Relaxed structures: LiFeSi2O6

In LiFeSi2O6, one Fe atom in 4 was replaced by Mn or Ge. All runs used one cell of 40 atoms, in which the atoms and the lattice relaxed.

LiFeSi2O6 (C2/c), spin-polarized, not the ground state, relaxed in HSE06:
{"group": "C2/c", "cell": {"a": 9.71, "b": 8.722, "c": 5.305, "beta": 110.61}, "sites": [["Fe", "4e", 0, 0.3953, 0.75], ["Li", "4e", 0, 0.2517, 0.25], ["O", "8f", 0.1165, 0.4148, 0.1488], ["O", "8f", 0.131, 0.2565, 0.6695], ["O", "8f", 0.1456, 0.0005, 0.9458], ["Si", "8f", 0.2034, 0.0891, 0.7327]]}

LiFeSi2O6 (C2/c), spin-polarized, not the ground state, relaxed in PBEsol:
{"group": "C2/c", "cell": {"a": 9.762, "b": 8.676, "c": 5.309, "beta": 110.43}, "sites": [["Fe", "4e", 0, 0.3953, 0.75], ["Li", "4e", 0, 0.2465, 0.25], ["O", "8f", 0.1151, 0.4129, 0.1506], ["O", "8f", 0.1335, 0.2593, 0.6763], ["O", "8f", 0.1446, 0.0049, 0.4389], ["Si", "8f", 0.2056, 0.0894, 0.733]]}

LiFeSi2O6 (C2/c), spin-polarized, not the ground state, relaxed in r2SCAN:
{"group": "C2/c", "cell": {"a": 9.696, "b": 8.699, "c": 5.3, "beta": 110.31}, "sites": [["Fe", "4e", 0, 0.3963, 0.75], ["Li", "4e", 0, 0.249, 0.25], ["O", "8f", 0.1167, 0.414, 0.1499], ["O", "8f", 0.1321, 0.2579, 0.6696], ["O", "8f", 0.1444, 0.0015, 0.9471], ["Si", "8f", 0.2034, 0.0893, 0.7334]]}

LiFeSi2O6 (C2/c), spin-polarized, not the ground state, relaxed in r2SCAN+rVV10:
{"group": "C2/c", "cell": {"a": 9.651, "b": 8.657, "c": 5.286, "beta": 110.11}, "sites": [["Fe", "4e", 0, 0.3977, 0.75], ["Li", "4e", 0, 0.2466, 0.25], ["O", "8f", 0.1165, 0.4136, 0.1504], ["O", "8f", 0.1328, 0.2593, 0.6682], ["O", "8f", 0.1432, 0.0031, 0.9486], ["Si", "8f", 0.2031, 0.0897, 0.7336]]}

Mn substituting for Fe in LiFeSi2O6 (C2/c), 1 in 4, spin-polarized, not the ground state, relaxed in HSE06:
{"group": "C2", "cell": {"a": 11.692, "b": 8.648, "c": 9.64, "beta": 121.01}, "sites": [["Fe", "2a", 0, 0.7312, 0], ["Fe", "4c", 0.2475, 0.5242, 0.2525], ["Li", "2a", 0, 0.3691, 0], ["Li", "2b", 0, 0.8758, 0.5], ["Li", "4c", 0.2496, 0.3761, 0.7465], ["Mn", "2b", 0, 0.2209, 0.5], ["O", "4c", 0.0344, 0.8707, 0.1706], ["O", "4c", 0.0423, 0.3631, 0.6671], ["O", "4c", 0.0483, 0.0485, 0.6619], ["O", "4c", 0.0488, 0.5339, 0.1684], ["O", "4c", 0.0962, 0.6182, 0.4564], ["O", "4c", 0.0976, 0.1333, 0.9505], ["O", "4c", 0.1522, 0.1275, 0.2977], ["O", "4c", 0.1534, 0.6197, 0.7982], ["O", "4c", 0.1969, 0.7116, 0.0822], ["O", "4c", 0.2038, 0.8807, 0.5756], ["O", "4c", 0.2116, 0.2089, 0.5912], ["O", "4c", 0.2175, 0.385, 0.0836], ["Si", "4c", 0.0082, 0.0413, 0.2132], ["Si", "4c", 0.0101, 0.5309, 0.7097], ["Si", "4c", 0.2366, 0.7123, 0.5356], ["Si", "4c", 0.2441, 0.2157, 0.0393]]}

Mn substituting for Fe in LiFeSi2O6 (C2/c), 1 in 4, spin-polarized, not the ground state, relaxed in PBEsol:
{"group": "C2", "cell": {"a": 11.7, "b": 8.606, "c": 9.686, "beta": 121.28}, "sites": [["Fe", "2a", 0, 0.729, 0], ["Fe", "4c", 0.2464, 0.5245, 0.2497], ["Li", "2a", 0, 0.361, 0], ["Li", "2b", 0, 0.8719, 0.5], ["Li", "4c", 0.2495, 0.8822, 0.2511], ["Mn", "2b", 0, 0.219, 0.5], ["O", "4c", 0.0346, 0.8677, 0.1725], ["O", "4c", 0.0373, 0.3597, 0.6634], ["O", "4c", 0.0456, 0.0481, 0.6585], ["O", "4c", 0.0474, 0.5296, 0.1657], ["O", "4c", 0.0947, 0.1362, 0.9494], ["O", "4c", 0.0953, 0.6249, 0.453], ["O", "4c", 0.1548, 0.1265, 0.297], ["O", "4c", 0.1563, 0.6121, 0.7998], ["O", "4c", 0.1985, 0.7122, 0.0847], ["O", "4c", 0.2035, 0.2132, 0.5871], ["O", "4c", 0.2062, 0.8866, 0.574], ["O", "4c", 0.2223, 0.3859, 0.0856], ["Si", "4c", 0.0085, 0.5297, 0.7106], ["Si", "4c", 0.0092, 0.0406, 0.2149], ["Si", "4c", 0.239, 0.716, 0.5352], ["Si", "4c", 0.2447, 0.2139, 0.0383]]}

Mn substituting for Fe in LiFeSi2O6 (C2/c), 1 in 4, spin-polarized, not the ground state, relaxed in r2SCAN:
{"group": "C2", "cell": {"a": 11.717, "b": 8.629, "c": 9.633, "beta": 121.15}, "sites": [["Fe", "2a", 0, 0.7299, 0], ["Fe", "4c", 0.2472, 0.525, 0.2521], ["Li", "2a", 0, 0.3663, 0], ["Li", "2b", 0, 0.8729, 0.5], ["Li", "4c", 0.2495, 0.3788, 0.7466], ["Mn", "2b", 0, 0.2199, 0.5], ["O", "4c", 0.0341, 0.8692, 0.1713], ["O", "4c", 0.0426, 0.362, 0.6685], ["O", "4c", 0.048, 0.0471, 0.6619], ["O", "4c", 0.0482, 0.5333, 0.1679], ["O", "4c", 0.0968, 0.6176, 0.4579], ["O", "4c", 0.098, 0.1324, 0.9521], ["O", "4c", 0.1519, 0.1278, 0.2963], ["O", "4c", 0.1528, 0.6211, 0.7966], ["O", "4c", 0.1975, 0.7124, 0.0827], ["O", "4c", 0.2041, 0.8819, 0.5752], ["O", "4c", 0.2118, 0.2101, 0.5913], ["O", "4c", 0.2173, 0.3864, 0.0822], ["Si", "4c", 0.0079, 0.0409, 0.2129], ["Si", "4c", 0.0099, 0.5309, 0.7095], ["Si", "4c", 0.237, 0.7125, 0.536], ["Si", "4c", 0.2442, 0.216, 0.0393]]}

Mn substituting for Fe in LiFeSi2O6 (C2/c), 1 in 4, spin-polarized, not the ground state, relaxed in r2SCAN+rVV10:
{"group": "C2", "cell": {"a": 11.7, "b": 8.587, "c": 9.599, "beta": 121.18}, "sites": [["Fe", "2a", 0, 0.7281, 0], ["Fe", "4c", 0.2473, 0.5261, 0.2519], ["Li", "2a", 0, 0.3635, 0], ["Li", "2b", 0, 0.8703, 0.5], ["Li", "4c", 0.2496, 0.3816, 0.7466], ["Mn", "2b", 0, 0.2189, 0.5], ["O", "4c", 0.0343, 0.8674, 0.1722], ["O", "4c", 0.0429, 0.3608, 0.6695], ["O", "4c", 0.0479, 0.5329, 0.1672], ["O", "4c", 0.0479, 0.0462, 0.6617], ["O", "4c", 0.097, 0.6171, 0.4589], ["O", "4c", 0.098, 0.1318, 0.9532], ["O", "4c", 0.1518, 0.1281, 0.2952], ["O", "4c", 0.1527, 0.622, 0.7955], ["O", "4c", 0.1979, 0.7131, 0.0833], ["O", "4c", 0.2039, 0.8833, 0.5744], ["O", "4c", 0.2117, 0.2111, 0.5914], ["O", "4c", 0.2167, 0.3881, 0.0807], ["Si", "4c", 0.0079, 0.0401, 0.2127], ["Si", "4c", 0.0099, 0.5306, 0.7096], ["Si", "4c", 0.2371, 0.713, 0.5362], ["Si", "4c", 0.2441, 0.2165, 0.0392]]}

Ge substituting for Fe in LiFeSi2O6 (C2/c), 1 in 4, spin-polarized, not the ground state, relaxed in HSE06:
{"group": "C2", "cell": {"a": 11.558, "b": 8.721, "c": 9.636, "beta": 120.78}, "sites": [["Fe", "2a", 0, 0.7273, 0], ["Fe", "4c", 0.2471, 0.5193, 0.2442], ["Ge", "2b", 0, 0.2248, 0.5], ["Li", "2a", 0, 0.3593, 0], ["Li", "2b", 0, 0.884, 0.5], ["Li", "4c", 0.2429, 0.872, 0.2446], ["O", "4c", 0.0395, 0.3641, 0.6598], ["O", "4c", 0.0438, 0.0591, 0.6573], ["O", "4c", 0.0489, 0.8762, 0.1862], ["O", "4c", 0.0533, 0.5195, 0.1717], ["O", "4c", 0.0968, 0.1275, 0.9533], ["O", "4c", 0.1033, 0.6204, 0.4532], ["O", "4c", 0.1498, 0.1461, 0.2901], ["O", "4c", 0.1506, 0.6139, 0.7992], ["O", "4c", 0.189, 0.2159, 0.5735], ["O", "4c", 0.1985, 0.8865, 0.5713], ["O", "4c", 0.2062, 0.7022, 0.0922], ["O", "4c", 0.2239, 0.378, 0.0846], ["Si", "4c", 0.0055, 0.5284, 0.7078], ["Si", "4c", 0.0131, 0.044, 0.2144], ["Si", "4c", 0.2408, 0.7214, 0.5392], ["Si", "4c", 0.2447, 0.2078, 0.0382]]}

Ge substituting for Fe in LiFeSi2O6 (C2/c), 1 in 4, spin-polarized, not the ground state, relaxed in PBEsol:
{"group": "C2", "cell": {"a": 11.637, "b": 8.632, "c": 9.655, "beta": 121.13}, "sites": [["Fe", "2a", 0, 0.7253, 0], ["Fe", "4c", 0.2436, 0.523, 0.2441], ["Ge", "2b", 0, 0.221, 0.5], ["Li", "2a", 0, 0.3593, 0], ["Li", "2b", 0, 0.8754, 0.5], ["Li", "4c", 0.2455, 0.8814, 0.2448], ["O", "4c", 0.0402, 0.3604, 0.6634], ["O", "4c", 0.0422, 0.8682, 0.1791], ["O", "4c", 0.0431, 0.0527, 0.6556], ["O", "4c", 0.0455, 0.5256, 0.1641], ["O", "4c", 0.0979, 0.1273, 0.9536], ["O", "4c", 0.1026, 0.6204, 0.4542], ["O", "4c", 0.1506, 0.137, 0.2902], ["O", "4c", 0.1532, 0.6153, 0.7945], ["O", "4c", 0.1898, 0.2165, 0.5764], ["O", "4c", 0.1992, 0.7096, 0.0849], ["O", "4c", 0.2025, 0.8887, 0.57], ["O", "4c", 0.2206, 0.3835, 0.0822], ["Si", "4c", 0.0071, 0.5289, 0.7091], ["Si", "4c", 0.0102, 0.0399, 0.2143], ["Si", "4c", 0.2425, 0.72, 0.5391], ["Si", "4c", 0.2454, 0.2112, 0.0399]]}

Ge substituting for Fe in LiFeSi2O6 (C2/c), 1 in 4, spin-polarized, not the ground state, relaxed in r2SCAN:
{"group": "C2", "cell": {"a": 11.611, "b": 8.635, "c": 9.625, "beta": 121.06}, "sites": [["Fe", "2a", 0, 0.724, 0], ["Fe", "4c", 0.2445, 0.5241, 0.2449], ["Ge", "2b", 0, 0.2215, 0.5], ["Li", "2a", 0, 0.3609, 0], ["Li", "2b", 0, 0.8767, 0.5], ["Li", "4c", 0.2455, 0.8809, 0.2447], ["O", "4c", 0.0397, 0.3615, 0.6621], ["O", "4c", 0.0426, 0.0542, 0.6561], ["O", "4c", 0.0436, 0.8691, 0.1807], ["O", "4c", 0.0458, 0.5262, 0.1654], ["O", "4c", 0.0987, 0.1244, 0.9537], ["O", "4c", 0.1035, 0.6192, 0.4541], ["O", "4c", 0.1499, 0.1386, 0.2902], ["O", "4c", 0.1524, 0.6164, 0.7945], ["O", "4c", 0.1894, 0.216, 0.5751], ["O", "4c", 0.2003, 0.7091, 0.0844], ["O", "4c", 0.2017, 0.8874, 0.5695], ["O", "4c", 0.2182, 0.3817, 0.0814], ["Si", "4c", 0.0074, 0.5292, 0.7086], ["Si", "4c", 0.011, 0.0399, 0.2142], ["Si", "4c", 0.2421, 0.7198, 0.5394], ["Si", "4c", 0.2444, 0.2108, 0.0403]]}

Ge substituting for Fe in LiFeSi2O6 (C2/c), 1 in 4, spin-polarized, not the ground state, relaxed in r2SCAN+rVV10:
{"group": "C2", "cell": {"a": 11.6, "b": 8.594, "c": 9.587, "beta": 121.11}, "sites": [["Fe", "2a", 0, 0.7225, 0], ["Fe", "4c", 0.2444, 0.5254, 0.2451], ["Ge", "2b", 0, 0.2206, 0.5], ["Li", "2a", 0, 0.359, 0], ["Li", "2b", 0, 0.8741, 0.5], ["Li", "4c", 0.2455, 0.883, 0.2447], ["O", "4c", 0.0402, 0.3605, 0.6631], ["O", "4c", 0.0426, 0.0532, 0.656], ["O", "4c", 0.0443, 0.8673, 0.182], ["O", "4c", 0.0454, 0.526, 0.1649], ["O", "4c", 0.0995, 0.1224, 0.9556], ["O", "4c", 0.1041, 0.6181, 0.4561], ["O", "4c", 0.1491, 0.1397, 0.2885], ["O", "4c", 0.1518, 0.6183, 0.7925], ["O", "4c", 0.1894, 0.2161, 0.5753], ["O", "4c", 0.2006, 0.7101, 0.0847], ["O", "4c", 0.2015, 0.8888, 0.5685], ["O", "4c", 0.2169, 0.3832, 0.0798], ["Si", "4c", 0.0073, 0.5292, 0.7083], ["Si", "4c", 0.0108, 0.039, 0.2139], ["Si", "4c", 0.2424, 0.7201, 0.5399], ["Si", "4c", 0.2443, 0.2114, 0.0405]]}
